Relaxed structures: SrFeB

In SrFeB, one Sr atom in 8 was replaced by Na, Ca or La. All runs used one cell of 24 atoms, in which the atoms and the lattice relaxed.

SrFeB (P4/nmm), spin-polarized, relaxed in PBEsol:
{"group": "P4/nmm", "origin": 2, "cell": {"a": 3.693, "c": 8.652}, "sites": [["B", "2c", 0.25, 0.25, 0.9185], ["Fe", "2a", 0.25, 0.75, 0], ["Sr", "2c", 0.25, 0.25, 0.2833]]}

SrFeB (P4/nmm), spin-polarized, relaxed in HSE06 (doubtful):
{"group": "P4/nmm", "origin": 2, "cell": {"a": 3.728, "c": 8.854}, "sites": [["B", "2c", 0.25, 0.25, 0.919], ["Fe", "2a", 0.25, 0.75, 0], ["Sr", "2c", 0.25, 0.25, 0.2884]]}

SrFeB (P4/nmm), spin-polarized, relaxed in HISS (doubtful):
{"group": "P4/nmm", "origin": 2, "cell": {"a": 3.745, "c": 8.868}, "sites": [["B", "2c", 0.25, 0.25, 0.9208], ["Fe", "2a", 0.25, 0.75, 0], ["Sr", "2c", 0.25, 0.25, 0.2897]]}

Na substituting for Sr in SrFeB (P4/nmm), 1 in 8, spin-polarized, relaxed in PBEsol:
{"group": "I4mm", "cell": {"a": 7.39, "c": 17.217}, "sites": [["B", "2a", 0, 0, 0.4597], ["B", "2a", 0, 0, 0.9597], ["B", "4b", 0, 0.5, 0.4604], ["B", "8c", 0.2495, 0.2495, 0.5389], ["Fe", "8d", 0, 0.2492, 0.0009], ["Fe", "8d", 0, 0.2499, 0.5004], ["Na", "2a", 0, 0, 0.1401], ["Sr", "2a", 0, 0, 0.6408], ["Sr", "4b", 0, 0.5, 0.1416], ["Sr", "8c", 0.2489, 0.2489, 0.8587]]}

Na substituting for Sr in SrFeB (P4/nmm), 1 in 8, spin-polarized, relaxed in HSE06 (doubtful):
{"group": "I4mm", "cell": {"a": 7.44, "c": 17.637}, "sites": [["B", "2a", 0, 0, 0.4571], ["B", "2a", 0, 0, 0.9627], ["B", "4b", 0, 0.5, 0.4592], ["B", "8c", 0.2475, 0.2475, 0.54], ["Fe", "8d", 0, 0.2495, 0.4987], ["Fe", "8d", 0, 0.2502, 0.0018], ["Na", "2a", 0, 0, 0.1425], ["Sr", "2a", 0, 0, 0.6438], ["Sr", "4b", 0, 0.5, 0.1453], ["Sr", "8c", 0.249, 0.249, 0.8558]]}

Na substituting for Sr in SrFeB (P4/nmm), 1 in 8, spin-polarized, relaxed in HISS (doubtful):
{"group": "I4mm", "cell": {"a": 7.785, "c": 17.513}, "sites": [["B", "2a", 0, 0, 0.4615], ["B", "2a", 0, 0, 0.9654], ["B", "4b", 0, 0.5, 0.4633], ["B", "8c", 0.2475, 0.2475, 0.5356], ["Fe", "8d", 0, 0.2486, 0.0021], ["Fe", "8d", 0, 0.2503, 0.4991], ["Na", "2a", 0, 0, 0.1418], ["Sr", "2a", 0, 0, 0.6421], ["Sr", "4b", 0, 0.5, 0.1437], ["Sr", "8c", 0.2486, 0.2486, 0.857]]}

Ca substituting for Sr in SrFeB (P4/nmm), 1 in 8, spin-polarized, relaxed in PBEsol:
{"group": "I4mm", "cell": {"a": 7.37, "c": 17.17}, "sites": [["B", "2a", 0, 0, 0.4597], ["B", "2a", 0, 0, 0.9592], ["B", "4b", 0, 0.5, 0.4587], ["B", "8c", 0.2497, 0.2497, 0.0418], ["Ca", "2a", 0, 0, 0.1321], ["Fe", "8d", 0, 0.2503, 0.0005], ["Fe", "8d", 0, 0.2503, 0.5006], ["Sr", "2a", 0, 0, 0.6427], ["Sr", "4b", 0, 0.5, 0.1436], ["Sr", "8c", 0.2494, 0.2494, 0.3575]]}

Ca substituting for Sr in SrFeB (P4/nmm), 1 in 8, spin-polarized, relaxed in HSE06 (doubtful):
{"group": "I4mm", "cell": {"a": 7.448, "c": 17.561}, "sites": [["B", "2a", 0, 0, 0.4596], ["B", "2a", 0, 0, 0.9602], ["B", "4b", 0, 0.5, 0.4596], ["B", "8c", 0.2497, 0.2497, 0.5412], ["Ca", "2a", 0, 0, 0.1356], ["Fe", "8d", 0, 0.2498, 0.5004], ["Fe", "8d", 0, 0.2501, 0.0008], ["Sr", "2a", 0, 0, 0.6449], ["Sr", "4b", 0, 0.5, 0.1456], ["Sr", "8c", 0.2494, 0.2494, 0.3551]]}

Ca substituting for Sr in SrFeB (P4/nmm), 1 in 8, spin-polarized, relaxed in HISS (doubtful):
{"group": "I4mm", "cell": {"a": 7.474, "c": 17.578}, "sites": [["B", "2a", 0, 0, 0.4595], ["B", "2a", 0, 0, 0.9606], ["B", "4b", 0, 0.5, 0.4602], ["B", "8c", 0.25, 0.25, 0.0407], ["Ca", "2a", 0, 0, 0.1373], ["Fe", "8d", 0, 0.2497, 0.0006], ["Fe", "8d", 0, 0.2499, 0.5003], ["Sr", "2a", 0, 0, 0.6456], ["Sr", "4b", 0, 0.5, 0.1465], ["Sr", "8c", 0.2492, 0.2492, 0.3542]]}

La substituting for Sr in SrFeB (P4/nmm), 1 in 8, spin-polarized, relaxed in PBEsol:
{"group": "I4mm", "cell": {"a": 7.344, "c": 17.287}, "sites": [["B", "2a", 0, 0, 0.4587], ["B", "2a", 0, 0, 0.9577], ["B", "4b", 0, 0.5, 0.4573], ["B", "8c", 0.25, 0.25, 0.5437], ["Fe", "8d", 0, 0.2506, 0.5004], ["Fe", "8d", 0, 0.2506, 0.0008], ["La", "2a", 0, 0, 0.1288], ["Sr", "2a", 0, 0, 0.6429], ["Sr", "4b", 0, 0.5, 0.145], ["Sr", "8c", 0.2491, 0.2491, 0.3569]]}

La substituting for Sr in SrFeB (P4/nmm), 1 in 8, spin-polarized, relaxed in HSE06 (doubtful):
{"group": "I4mm", "cell": {"a": 7.44, "c": 17.647}, "sites": [["B", "2a", 0, 0, 0.4613], ["B", "2a", 0, 0, 0.9553], ["B", "4b", 0, 0.5, 0.4582], ["B", "8c", 0.2499, 0.2499, 0.543], ["Fe", "8d", 0, 0.251, 0.5009], ["Fe", "8d", 0, 0.2526, 0.0001], ["La", "2a", 0, 0, 0.1306], ["Sr", "2a", 0, 0, 0.6452], ["Sr", "4b", 0, 0.5, 0.1466], ["Sr", "8c", 0.2497, 0.2497, 0.3555]]}
